Relaxed structures: AgAuF4

In AgAuF4, one Ag atom in 4 was replaced by K or Pb. All runs used one cell of 24 atoms, in which the atoms and the lattice relaxed.

AgAuF4 (Fmmm), relaxed in r2SCAN (VASP):
{"group": "Fmmm", "cell": {"a": 8.066, "b": 8.067, "c": 10.77}, "sites": [["Ag", "8f", 0.25, 0.25, 0.25], ["Au", "4a", 0, 0, 0], ["Au", "4b", 0, 0, 0.5], ["F", "16m", 0, 0.1726, 0.3718], ["F", "16n", 0.1726, 0, 0.1282]]}

AgAuF4 (Fmmm), relaxed in PBEsol (Quantum ESPRESSO):
{"group": "Fmmm", "cell": {"a": 8.071, "b": 8.071, "c": 10.727}, "sites": [["Ag", "8f", 0.25, 0.25, 0.25], ["Au", "4a", 0, 0, 0], ["Au", "4b", 0, 0, 0.5], ["F", "16m", 0, 0.1724, 0.3711], ["F", "16n", 0.1724, 0, 0.1289]]}

AgAuF4 (Fmmm), relaxed in LDA (SIESTA):
{"group": "Fmmm", "cell": {"a": 7.682, "b": 7.684, "c": 10.678}, "sites": [["Ag", "8f", 0.25, 0.25, 0.25], ["Au", "4a", 0, 0, 0], ["Au", "4b", 0, 0, 0.5], ["F", "16m", 0, 0.1821, 0.1304], ["F", "16n", 0.1821, 0, 0.3696]]}

K substituting for Ag in AgAuF4 (Fmmm), 1 in 4, relaxed in r2SCAN (VASP):
{"group": "C222", "cell": {"a": 8.158, "b": 10.879, "c": 8.162}, "sites": [["Ag", "2a", 0, 0, 0], ["Ag", "2c", 0, 0.5, 0.5], ["Ag", "2d", 0, 0, 0.5], ["Au", "4k", 0.25, 0.25, 0.25], ["Au", "4k", 0.25, 0.25, 0.7406], ["F", "8l", 0.0741, 0.372, 0.736], ["F", "8l", 0.0846, 0.1196, 0.7441], ["F", "8l", 0.2346, 0.1251, 0.0783], ["F", "8l", 0.2423, 0.1229, 0.4198], ["K", "2b", 0, 0.5, 0]]}

K substituting for Ag in AgAuF4 (Fmmm), 1 in 4, relaxed in PBEsol (Quantum ESPRESSO):
{"group": "C222", "cell": {"a": 8.187, "b": 10.821, "c": 8.194}, "sites": [["Ag", "2a", 0, 0, 0], ["Ag", "2c", 0, 0.5, 0.5], ["Ag", "2d", 0, 0, 0.5], ["Au", "4k", 0.25, 0.25, 0.2491], ["Au", "4k", 0.25, 0.25, 0.7381], ["F", "8l", 0.0749, 0.3728, 0.7337], ["F", "8l", 0.0853, 0.1188, 0.742], ["F", "8l", 0.2327, 0.1244, 0.0781], ["F", "8l", 0.2406, 0.1223, 0.4181], ["K", "2b", 0, 0.5, 0]]}

K substituting for Ag in AgAuF4 (Fmmm), 1 in 4, relaxed in LDA (SIESTA):
{"group": "C222", "cell": {"a": 7.77, "b": 10.751, "c": 7.76}, "sites": [["Ag", "2a", 0, 0, 0], ["Ag", "2c", 0, 0.5, 0.5], ["Ag", "2d", 0, 0, 0.5], ["Au", "4k", 0.25, 0.25, 0.2486], ["Au", "4k", 0.25, 0.25, 0.7416], ["F", "8l", 0.0618, 0.3719, 0.7343], ["F", "8l", 0.0777, 0.1155, 0.7452], ["F", "8l", 0.233, 0.1242, 0.0659], ["F", "8l", 0.243, 0.1199, 0.4273], ["K", "2b", 0, 0.5, 0]]}

Pb substituting for Ag in AgAuF4 (Fmmm), 1 in 4, spin-polarized, relaxed in r2SCAN (VASP):
{"group": "C222", "cell": {"a": 8.11, "b": 10.93, "c": 8.118}, "sites": [["Ag", "2a", 0, 0, 0], ["Ag", "2c", 0, 0.5, 0.5], ["Ag", "2d", 0, 0, 0.5], ["Au", "4k", 0.25, 0.25, 0.2563], ["Au", "4k", 0.25, 0.25, 0.7474], ["F", "8l", 0.0744, 0.3791, 0.7475], ["F", "8l", 0.0765, 0.121, 0.7498], ["F", "8l", 0.2485, 0.1213, 0.0796], ["F", "8l", 0.2499, 0.1209, 0.4284], ["Pb", "2b", 0, 0.5, 0]]}

Pb substituting for Ag in AgAuF4 (Fmmm), 1 in 4, spin-polarized, relaxed in PBEsol (Quantum ESPRESSO):
{"group": "C222", "cell": {"a": 8.111, "b": 10.867, "c": 8.126}, "sites": [["Ag", "2a", 0, 0, 0], ["Ag", "2c", 0, 0.5, 0.5], ["Ag", "2d", 0, 0, 0.5], ["Au", "4k", 0.25, 0.25, 0.2557], ["Au", "4k", 0.25, 0.25, 0.7474], ["F", "8l", 0.0757, 0.3807, 0.7472], ["F", "8l", 0.0765, 0.1206, 0.7496], ["F", "8l", 0.2485, 0.1203, 0.0798], ["F", "8l", 0.2495, 0.1201, 0.4275], ["Pb", "2b", 0, 0.5, 0]]}

Pb substituting for Ag in AgAuF4 (Fmmm), 1 in 4, spin-polarized, relaxed in LDA (SIESTA) (doubtful):
{"group": "C222", "cell": {"a": 7.734, "b": 10.847, "c": 7.76}, "sites": [["Ag", "2a", 0, 0, 0], ["Ag", "2c", 0, 0.5, 0.5], ["Ag", "2d", 0, 0, 0.5], ["Au", "4k", 0.25, 0.25, 0.2559], ["Au", "4k", 0.25, 0.25, 0.7451], ["F", "8l", 0.0622, 0.3785, 0.7408], ["F", "8l", 0.0701, 0.1175, 0.7488], ["F", "8l", 0.2413, 0.1214, 0.0684], ["F", "8l", 0.2462, 0.1188, 0.4364], ["Pb", "2b", 0, 0.5, 0]]}
